Relaxed structures: LaNbO4

The amount of Ru in LaNbO4 was varied, by putting it in place of one Nb atom in cells of 48 and 24 atoms. In each cell the atoms and the lattice relaxed.

LaNbO4 (C2/c), relaxed in r2SCAN+rVV10:
{"group": "C2/c", "cell": {"a": 7.328, "b": 11.479, "c": 5.195, "beta": 130.83}, "sites": [["La", "4e", 0, 0.1297, 0.75], ["Nb", "4e", 0, 0.3963, 0.25], ["O", "8f", 0.1497, 0.2948, 0.1616], ["O", "8f", 0.2362, 0.4676, 0.6857]]}

Ru substituting for Nb in LaNbO4 (C2/c), 12.5% Ru, spin-polarized, relaxed in r2SCAN:
{"group": "C2", "cell": {"a": 16.137, "b": 11.545, "c": 7.902, "beta": 115.16}, "sites": [["La", "2a", 0, 0.9453, 0], ["La", "2b", 0, 0.443, 0.5], ["La", "4c", 0.123, 0.1812, 0.377], ["La", "4c", 0.1251, 0.6817, 0.8758], ["La", "4c", 0.2461, 0.9414, 0.7466], ["Nb", "2a", 0, 0.4173, 0], ["Nb", "4c", 0.1255, 0.2104, 0.8774], ["Nb", "4c", 0.1262, 0.7085, 0.3752], ["Nb", "4c", 0.2497, 0.4157, 0.7491], ["O", "4c", 0.0085, 0.8495, 0.7243], ["O", "4c", 0.0088, 0.3457, 0.2256], ["O", "4c", 0.028, 0.609, 0.3222], ["O", "4c", 0.0288, 0.1103, 0.8299], ["O", "4c", 0.0927, 0.0164, 0.5476], ["O", "4c", 0.0978, 0.5167, 0.0534], ["O", "4c", 0.1128, 0.7785, 0.146], ["O", "4c", 0.1165, 0.2817, 0.6501], ["O", "4c", 0.1313, 0.7796, 0.5993], ["O", "4c", 0.1371, 0.2793, 0.1058], ["O", "4c", 0.1532, 0.5176, 0.697], ["O", "4c", 0.1533, 0.0161, 0.1999], ["O", "4c", 0.2218, 0.1085, 0.9262], ["O", "4c", 0.2227, 0.607, 0.4273], ["O", "4c", 0.2389, 0.8457, 0.0226], ["O", "4c", 0.2425, 0.3431, 0.5251], ["Ru", "2b", 0, 0.907, 0.5]]}

Ru substituting for Nb in LaNbO4 (C2/c), 12.5% Ru, spin-polarized, relaxed in PBEsol:
{"group": "C2", "cell": {"a": 15.877, "b": 11.417, "c": 7.909, "beta": 115.16}, "sites": [["La", "2a", 0, 0.9461, 0], ["La", "2b", 0, 0.4441, 0.5], ["La", "4c", 0.1231, 0.1801, 0.377], ["La", "4c", 0.125, 0.6806, 0.8758], ["La", "4c", 0.2464, 0.9426, 0.7471], ["Nb", "2a", 0, 0.4127, 0], ["Nb", "4c", 0.1253, 0.2144, 0.8772], ["Nb", "4c", 0.126, 0.713, 0.3753], ["Nb", "4c", 0.2498, 0.4116, 0.7494], ["O", "4c", 0.004, 0.8476, 0.7233], ["O", "4c", 0.0054, 0.3441, 0.2274], ["O", "4c", 0.028, 0.609, 0.3224], ["O", "4c", 0.029, 0.1095, 0.8295], ["O", "4c", 0.0927, 0.0166, 0.5469], ["O", "4c", 0.0975, 0.5166, 0.0532], ["O", "4c", 0.1164, 0.7803, 0.1447], ["O", "4c", 0.1198, 0.2827, 0.6485], ["O", "4c", 0.1284, 0.7809, 0.6014], ["O", "4c", 0.1329, 0.281, 0.1063], ["O", "4c", 0.1534, 0.0164, 0.1998], ["O", "4c", 0.1534, 0.5176, 0.6976], ["O", "4c", 0.2217, 0.1084, 0.9263], ["O", "4c", 0.2224, 0.6072, 0.427], ["O", "4c", 0.2424, 0.8441, 0.0211], ["O", "4c", 0.2455, 0.3422, 0.5232], ["Ru", "2b", 0, 0.904, 0.5]]}

Ru substituting for Nb in LaNbO4 (C2/c), 12.5% Ru, spin-polarized, relaxed in r2SCAN+rVV10:
{"group": "C2", "cell": {"a": 16.026, "b": 11.469, "c": 7.904, "beta": 115.09}, "sites": [["La", "2a", 0, 0.9455, 0], ["La", "2b", 0, 0.4434, 0.5], ["La", "4c", 0.1231, 0.1808, 0.377], ["La", "4c", 0.125, 0.6814, 0.8759], ["La", "4c", 0.2462, 0.942, 0.7469], ["Nb", "2a", 0, 0.4156, 0], ["Nb", "4c", 0.1253, 0.2117, 0.8773], ["Nb", "4c", 0.1261, 0.71, 0.3754], ["Nb", "4c", 0.2498, 0.4144, 0.7492], ["O", "4c", 0.0063, 0.8485, 0.7234], ["O", "4c", 0.007, 0.345, 0.2261], ["O", "4c", 0.0281, 0.6084, 0.3218], ["O", "4c", 0.0289, 0.1094, 0.8292], ["O", "4c", 0.0926, 0.0169, 0.5481], ["O", "4c", 0.0976, 0.5172, 0.0539], ["O", "4c", 0.1146, 0.7793, 0.1459], ["O", "4c", 0.1181, 0.2819, 0.6497], ["O", "4c", 0.13, 0.78, 0.6001], ["O", "4c", 0.1349, 0.2802, 0.1055], ["O", "4c", 0.1533, 0.017, 0.1993], ["O", "4c", 0.1534, 0.5182, 0.6967], ["O", "4c", 0.2217, 0.108, 0.9268], ["O", "4c", 0.2225, 0.6066, 0.4278], ["O", "4c", 0.2405, 0.8452, 0.0223], ["O", "4c", 0.244, 0.3428, 0.5247], ["Ru", "2b", 0, 0.9058, 0.5]]}

Ru substituting for Nb in LaNbO4 (C2/c), 12.5% Ru, spin-polarized, relaxed in HSE06 (doubtful: the reference from which the result counts may be unsound):
{"group": "C2", "cell": {"a": 16.115, "b": 11.544, "c": 7.873, "beta": 115.18}, "sites": [["La", "2a", 0, 0.9452, 0], ["La", "2b", 0, 0.4427, 0.5], ["La", "4c", 0.1231, 0.1814, 0.3771], ["La", "4c", 0.125, 0.682, 0.8758], ["La", "4c", 0.2463, 0.9412, 0.7467], ["Nb", "2a", 0, 0.4173, 0], ["Nb", "4c", 0.1254, 0.21, 0.8773], ["Nb", "4c", 0.1262, 0.7086, 0.3754], ["Nb", "4c", 0.2497, 0.4159, 0.7493], ["O", "4c", 0.0094, 0.8499, 0.7232], ["O", "4c", 0.0098, 0.346, 0.2258], ["O", "4c", 0.0284, 0.6102, 0.3235], ["O", "4c", 0.0289, 0.1113, 0.8305], ["O", "4c", 0.0927, 0.0152, 0.5476], ["O", "4c", 0.0974, 0.5155, 0.052], ["O", "4c", 0.1119, 0.7782, 0.1461], ["O", "4c", 0.1156, 0.281, 0.6502], ["O", "4c", 0.1327, 0.7793, 0.5998], ["O", "4c", 0.1377, 0.2789, 0.1052], ["O", "4c", 0.1534, 0.5164, 0.6981], ["O", "4c", 0.1535, 0.0152, 0.2006], ["O", "4c", 0.2216, 0.1096, 0.9256], ["O", "4c", 0.2224, 0.6082, 0.4263], ["O", "4c", 0.238, 0.846, 0.0226], ["O", "4c", 0.2417, 0.3435, 0.5255], ["Ru", "2b", 0, 0.9079, 0.5]]}

Ru substituting for Nb in LaNbO4 (C2/c), 25% Ru, spin-polarized, relaxed in r2SCAN:
24
Lattice="0.2897 -5.7659 3.9518 0.2897 5.7659 3.9518 -7.2762 0 -0.055" pbc="T T T"
O -2.559 -0.378 0.742
Ru -4.475 1.087 0.954
O -6.391 -0.378 1.166
O -4.78 -2.323 2.529
O -1.122 3.408 2.59
O -4.271 0.416 2.663
Nb -6.171 -1.161 2.903
La -6.124 4.235 2.876
La -2.536 -1.531 2.983
O -0.79 0.358 3.211
O -0.263 -2.358 3.324
O -3.881 3.443 3.33
O -6.446 2.355 4.526
O -2.851 -3.423 4.563
O -5.881 -0.366 4.633
La -0.547 -4.28 4.933
Nb -0.547 1.171 4.933
La -4.186 1.545 4.905
O -5.521 -3.423 5.248
O -2.49 -0.366 5.178
O -1.925 2.355 5.284
O -0.305 0.358 6.655
Nb -2.201 -1.161 6.907
O -4.1 0.416 7.147

Ru substituting for Nb in LaNbO4 (C2/c), 25% Ru, spin-polarized, relaxed in PBEsol:
24
Lattice="0.2985 -5.7043 3.9475 0.2985 5.7043 3.9475 -7.1784 0 -0.0784" pbc="T T T"
O -2.565 -0.357 0.762
Ru -4.412 1.047 0.938
O -6.259 -0.357 1.114
O -4.706 -2.308 2.513
O -1.099 3.368 2.582
O -4.248 0.396 2.674
Nb -6.076 -1.113 2.879
La -6.033 4.181 2.856
La -2.492 -1.523 2.967
O -0.736 0.344 3.171
O -0.248 -2.336 3.319
O -3.819 3.397 3.311
O -2.8 -3.383 4.541
O -6.345 2.335 4.499
O -5.824 -0.349 4.64
La -0.524 -4.223 4.925
Nb -0.524 1.122 4.925
La -4.113 1.533 4.885
O -2.403 -0.349 5.131
O -5.427 -3.383 5.23
O -1.882 2.335 5.272
O -0.312 0.344 6.678
Nb -2.151 -1.113 6.891
O -3.979 0.396 7.097

Ru substituting for Nb in LaNbO4 (C2/c), 25% Ru, spin-polarized, relaxed in r2SCAN+rVV10:
24
Lattice="0.2946 -5.7305 3.9479 0.2946 5.7305 3.9479 -7.2417 0 -0.0666" pbc="T T T"
O -2.564 -0.371 0.748
Ru -4.452 1.072 0.945
O -6.341 -0.371 1.143
O -4.753 -2.317 2.523
O -1.111 3.378 2.591
O -4.264 0.41 2.664
Nb -6.138 -1.146 2.89
La -6.09 4.207 2.864
La -2.521 -1.524 2.975
O -0.765 0.352 3.195
O -0.258 -2.353 3.315
O -3.857 3.413 3.316
O -6.408 2.35 4.516
O -2.831 -3.394 4.558
O -5.864 -0.359 4.629
La -0.537 -4.25 4.927
Nb -0.537 1.155 4.927
La -4.158 1.536 4.893
O -5.485 -3.394 5.228
O -2.452 -0.359 5.158
O -1.907 2.35 5.271
O -0.308 0.352 6.659
Nb -2.178 -1.146 6.897
O -4.051 0.41 7.123

Ru substituting for Nb in LaNbO4 (C2/c), 25% Ru, spin-polarized, relaxed in HSE06 (doubtful: the reference from which the result counts may be unsound):
24
Lattice="0.2863 -5.7641 3.9363 0.2863 5.7641 3.9363 -7.2615 0 -0.0497" pbc="T T T"
O -2.541 -0.381 0.734
Ru -4.467 1.094 0.953
O -6.392 -0.381 1.172
O -4.775 -2.31 2.518
O -4.252 0.42 2.643
O -1.124 3.42 2.577
Nb -6.16 -1.162 2.895
La -6.115 4.235 2.87
La -2.532 -1.529 2.973
O -0.799 0.36 3.206
O -0.262 -2.344 3.315
O -3.872 3.455 3.324
O -2.849 -3.435 4.547
O -6.439 2.341 4.509
O -5.862 -0.369 4.612
La -0.55 -4.281 4.914
Nb -0.55 1.17 4.914
La -4.181 1.543 4.889
O -5.512 -3.435 5.232
O -2.499 -0.369 5.167
O -1.922 2.341 5.269
O -0.3 0.36 6.622
Nb -2.201 -1.162 6.883
O -4.109 0.42 7.136
